Relaxed structures: Ta4AlC3

The amount of F in Ta4AlC3 was varied, by putting it in place of one C atom (site 2 of 2) in cells of 64 and 16 atoms. In each cell the atoms and the lattice relaxed.

Ta4AlC3 (P63/mmc), relaxed in LDA (VASP):
{"group": "P6_3/mmc", "cell": {"a": 3.101, "c": 23.919}, "sites": [["Al", "2c", "1/3", "2/3", 0.25], ["C", "2a", 0, 0, 0], ["C", "4f", "1/3", "2/3", 0.6083], ["Ta", "4e", 0, 0, 0.1577], ["Ta", "4f", "1/3", "2/3", 0.0553]]}

F substituting for C (site 2 of 2) in Ta4AlC3 (P63/mmc), 4.17% F, relaxed in r2SCAN (our DFT code):
{"group": "P3m1", "cell": {"a": 6.237, "c": 24.371}, "sites": [["Al", "1a", 0, 0, 0.2493], ["Al", "1c", "2/3", "1/3", 0.7545], ["Al", "3d", 0.1705, 0.3409, 0.7518], ["Al", "3d", 0.5005, 0.001, 0.2493], ["C", "1a", 0, 0, 0.894], ["C", "1b", "1/3", "2/3", 0.0011], ["C", "1b", "1/3", "2/3", 0.4926], ["C", "1c", "2/3", "1/3", 0.1081], ["C", "1c", "2/3", "1/3", 0.3909], ["C", "3d", 0.1657, 0.3315, 0.3906], ["C", "3d", 0.1666, 0.3332, 0.1082], ["C", "3d", 0.3319, 0.166, 0.4995], ["C", "3d", 0.3334, 0.1667, 0.001], ["C", "3d", 0.5004, 0.0009, 0.8938], ["C", "3d", 0.5013, 0.0026, 0.6089], ["F", "1a", 0, 0, 0.5959], ["Ta", "1a", 0, 0, 0.0559], ["Ta", "1a", 0, 0, 0.4443], ["Ta", "1b", "1/3", "2/3", 0.1575], ["Ta", "1b", "1/3", "2/3", 0.3402], ["Ta", "1b", "1/3", "2/3", 0.6561], ["Ta", "1b", "1/3", "2/3", 0.8452], ["Ta", "1c", "2/3", "1/3", 0.5557], ["Ta", "1c", "2/3", "1/3", 0.946], ["Ta", "3d", 0.0002, 0.5001, 0.0559], ["Ta", "3d", 0.0017, 0.5009, 0.4441], ["Ta", "3d", 0.1668, 0.3336, 0.9461], ["Ta", "3d", 0.1844, 0.3688, 0.5484], ["Ta", "3d", 0.3327, 0.1663, 0.8444], ["Ta", "3d", 0.3328, 0.1664, 0.3402], ["Ta", "3d", 0.3334, 0.1667, 0.1574], ["Ta", "3d", 0.3579, 0.1789, 0.6646]]}

F substituting for C (site 2 of 2) in Ta4AlC3 (P63/mmc), 4.17% F, relaxed in PBEsol (our DFT code):
{"group": "P3m1", "cell": {"a": 6.215, "c": 24.227}, "sites": [["Al", "1a", 0, 0, 0.2495], ["Al", "1c", "2/3", "1/3", 0.7539], ["Al", "3d", 0.1696, 0.3392, 0.7515], ["Al", "3d", 0.5006, 0.0011, 0.2495], ["C", "1a", 0, 0, 0.8937], ["C", "1b", "1/3", "2/3", 0.001], ["C", "1b", "1/3", "2/3", 0.4937], ["C", "1c", "2/3", "1/3", 0.1082], ["C", "1c", "2/3", "1/3", 0.391], ["C", "3d", 0.1658, 0.3315, 0.3907], ["C", "3d", 0.1666, 0.3333, 0.1082], ["C", "3d", 0.332, 0.166, 0.4997], ["C", "3d", 0.3335, 0.1667, 0.0009], ["C", "3d", 0.5004, 0.0008, 0.8935], ["C", "3d", 0.5011, 0.0021, 0.6087], ["F", "1a", 0, 0, 0.5966], ["Ta", "1a", 0, 0, 0.0557], ["Ta", "1a", 0, 0, 0.4445], ["Ta", "1b", "1/3", "2/3", 0.1573], ["Ta", "1b", "1/3", "2/3", 0.3407], ["Ta", "1b", "1/3", "2/3", 0.6561], ["Ta", "1b", "1/3", "2/3", 0.8451], ["Ta", "1c", "2/3", "1/3", 0.5556], ["Ta", "1c", "2/3", "1/3", 0.9459], ["Ta", "3d", 0.0002, 0.5001, 0.0557], ["Ta", "3d", 0.0015, 0.5007, 0.4443], ["Ta", "3d", 0.1667, 0.3334, 0.946], ["Ta", "3d", 0.183, 0.3661, 0.5488], ["Ta", "3d", 0.3327, 0.1664, 0.8444], ["Ta", "3d", 0.3332, 0.1666, 0.3408], ["Ta", "3d", 0.3334, 0.1667, 0.1573], ["Ta", "3d", 0.3565, 0.1783, 0.6638]]}

F substituting for C (site 2 of 2) in Ta4AlC3 (P63/mmc), 4.17% F, relaxed in HSE06 (our DFT code):
{"group": "P3m1", "cell": {"a": 6.225, "c": 24.319}, "sites": [["Al", "1a", 0, 0, 0.2493], ["Al", "1c", "2/3", "1/3", 0.7545], ["Al", "3d", 0.1699, 0.3398, 0.7518], ["Al", "3d", 0.5006, 0.0012, 0.2493], ["C", "1a", 0, 0, 0.8942], ["C", "1b", "1/3", "2/3", 0.0011], ["C", "1b", "1/3", "2/3", 0.4926], ["C", "1c", "2/3", "1/3", 0.1079], ["C", "1c", "2/3", "1/3", 0.3911], ["C", "3d", 0.1658, 0.3315, 0.3908], ["C", "3d", 0.1667, 0.3333, 0.108], ["C", "3d", 0.332, 0.166, 0.4995], ["C", "3d", 0.3334, 0.1667, 0.0011], ["C", "3d", 0.5003, 0.0007, 0.894], ["C", "3d", 0.5011, 0.0022, 0.6087], ["F", "1a", 0, 0, 0.596], ["Ta", "1a", 0, 0, 0.0559], ["Ta", "1a", 0, 0, 0.4442], ["Ta", "1b", "1/3", "2/3", 0.1572], ["Ta", "1b", "1/3", "2/3", 0.3404], ["Ta", "1b", "1/3", "2/3", 0.6559], ["Ta", "1b", "1/3", "2/3", 0.8454], ["Ta", "1c", "2/3", "1/3", 0.5557], ["Ta", "1c", "2/3", "1/3", 0.946], ["Ta", "3d", 0.0001, 0.5001, 0.0559], ["Ta", "3d", 0.0022, 0.5011, 0.4442], ["Ta", "3d", 0.1668, 0.3335, 0.9461], ["Ta", "3d", 0.1844, 0.3687, 0.5484], ["Ta", "3d", 0.3327, 0.1664, 0.8448], ["Ta", "3d", 0.3328, 0.1664, 0.3404], ["Ta", "3d", 0.3335, 0.1667, 0.1571], ["Ta", "3d", 0.3582, 0.1791, 0.6643]]}

F substituting for C (site 2 of 2) in Ta4AlC3 (P63/mmc), 16.7% F, relaxed in r2SCAN (our DFT code):
16
Lattice="3.0851 0 0 -1.5426 2.6718 0 0 0 26.8056" pbc="T T T"
C 0 0 0.237
Ta 0 1.781 1.58
C 1.543 0.891 2.866
Ta 0 0 4.078
Al 0 1.781 6.342
Ta 0 0 8.547
C 1.543 0.891 9.805
Ta 0 1.781 11.142
C 0 0 12.451
Ta 1.543 0.891 13.648
F 0 1.781 17.371
Ta 0 0 18.738
Al 1.543 0.891 20.923
Ta 0 0 23.202
C 0 1.781 24.411
Ta 1.543 0.891 25.7

F substituting for C (site 2 of 2) in Ta4AlC3 (P63/mmc), 16.7% F, relaxed in PBEsol (our DFT code):
16
Lattice="3.0729 0 0 -1.5365 2.6612 0 0 0 26.5113" pbc="T T T"
C 0 0 0.218
Ta 0 1.774 1.554
C 1.536 0.887 2.838
Ta 0 0 4.037
Al 0 1.774 6.295
Ta 0 0 8.496
C 1.536 0.887 9.744
Ta 0 1.774 11.069
C 0 0 12.382
Ta 1.536 0.887 13.567
F 0 1.774 17.111
Ta 0 0 18.468
Al 1.536 0.887 20.642
Ta 0 0 22.91
C 0 1.774 24.109
Ta 1.536 0.887 25.395

F substituting for C (site 2 of 2) in Ta4AlC3 (P63/mmc), 16.7% F, relaxed in LDA (VASP):
16
Lattice="3.0627 0 0 -1.5313 2.6523 0 0 0 26.006" pbc="T T T"
C 0 0 0.18
Ta 0 1.768 1.512
C 1.531 0.884 2.793
Ta 0 0 3.985
Al 0 1.768 6.226
Ta 0 0 8.409
C 1.531 0.884 9.651
Ta 0 1.768 10.971
C 0 0 12.285
Ta 1.531 0.884 13.462
F 0 1.768 16.649
Ta 0 0 17.979
Al 1.531 0.884 20.133
Ta 0 0 22.38
C 0 1.768 23.574
Ta 1.531 0.884 24.857

F substituting for C (site 2 of 2) in Ta4AlC3 (P63/mmc), 16.7% F, relaxed in r2SCAN+SOC (our DFT code):
16
Lattice="3.0842 0 0 -1.5421 2.671 0 0 0 26.7742" pbc="T T T"
C 0 0 0.236
Ta 0 1.781 1.579
C 1.542 0.89 2.863
Ta 0 0 4.074
Al 0 1.781 6.335
Ta 0 0 8.539
C 1.542 0.89 9.794
Ta 0 1.781 11.13
C 0 0 12.44
Ta 1.542 0.89 13.632
F 0 1.781 17.346
Ta 0 0 18.717
Al 1.542 0.89 20.899
Ta 0 0 23.173
C 0 1.781 24.382
Ta 1.542 0.89 25.668

F substituting for C (site 2 of 2) in Ta4AlC3 (P63/mmc), 16.7% F, relaxed in HSE06 (our DFT code):
16
Lattice="3.0819 0 0 -1.541 2.669 0 0 0 27.0766" pbc="T T T"
C 0 0 0.273
Ta 0 1.779 1.612
C 1.541 0.89 2.891
Ta 0 0 4.096
Al 0 1.779 6.363
Ta 0 0 8.567
C 1.541 0.89 9.808
Ta 0 1.779 11.142
C 0 0 12.45
Ta 1.541 0.89 13.626
F 0 1.779 17.69
Ta 0 0 19.056
Al 1.541 0.89 21.239
Ta 0 0 23.526
C 0 1.779 24.728
Ta 1.541 0.89 26.008
